Computed properties of AgCuAl2Se2Te2 (C2)

AgCuAl2Se2Te2 was modelled from AgCuGa2Se2Te2 (C2) by replacing Ga by Al.

The geometry is from HSE06 (VASP, 500 eV cutoff) under symmetry constraints. Values from r2SCAN (VASP) and the machine-learned potential PET-OMat-S+D3(BJ) follow a separate relaxation.

Computing times, on virtual CPUs of a shared AMD EPYC server
Method | k-points | One run
HSE06 (VASP) | 2×2×2 | not given
r2SCAN (VASP) | 5×5×6 | not given
TASK (GPAW) | 5×5×6 | 5.1 min on 4 CPUs
mBJ (VASP) | 5×5×6 | not given
PET-OMat-S+D3(BJ) | n/a | under 1 s on 1 CPU
One run is the wall time to compute the 8-atom cell from scratch, at fixed geometry with those k-points, plus any analysis of its bands, orbitals and charges, which differs between methods. Semilocal runs correct the energies, forces and stresses of HSE06 (VASP) for a coarse k-mesh, and a single run's time leaves them out.

Spin-orbit coupling is left out of the properties listed below, though the crystal holds Te. The HSE06 k-mesh is coarse, which can put its gap about 0.1 eV off.

Band gap (eV): HSE06 gives 1.95, r2SCAN gives 1.34
Formation energy (eV/atom): HSE06 gives −0.628, r2SCAN gives −0.564, PET-OMat-S+D3(BJ) gives −0.388
Volume per atom (Å³): HSE06 gives 26.17, r2SCAN gives 25.95, PET-OMat-S+D3(BJ) gives 25.48
Bulk modulus (GPa): PET-OMat-S+D3(BJ) gives 57
Harmonic-mean electron mass (m_e): r2SCAN gives 0.164

In HSE06 the gap is direct. LDA in the program GPAW disagrees on the band gap, giving 0.77 eV. PBEsol in the program VASP disagrees on the band gap, giving 0.79 eV.

At 0 K, PET-OMat-S+D3(BJ) finds no imaginary vibration in a supercell of 64 atoms.

{"space_group": "C2 (No. 5)", "abc_angstrom": [8.493, 11.536, 5.975], "angles": [90, 134.34, 90], "sites": [["Cu", "2b", 0, 0.7686, 0.5], ["Al", "2a", 0, 0.4993, 0], ["Al", "2b", 0, 0.2674, 0.5], ["Se", "4c", 0.2233, 0.3782, 0.4608], ["Ag", "2a", 0, 0.9966, 0], ["Te", "4c", 0.2612, 0.1396, 0.0036]]}

Al has 2 Se at 2.41 to 2.43 and 2 Te at 2.61 Å; Cu has 2 Se at 2.53 and 2 Te at 2.59 Å; Ag has 2 Se at 2.68 and 2 Te at 2.75 Å.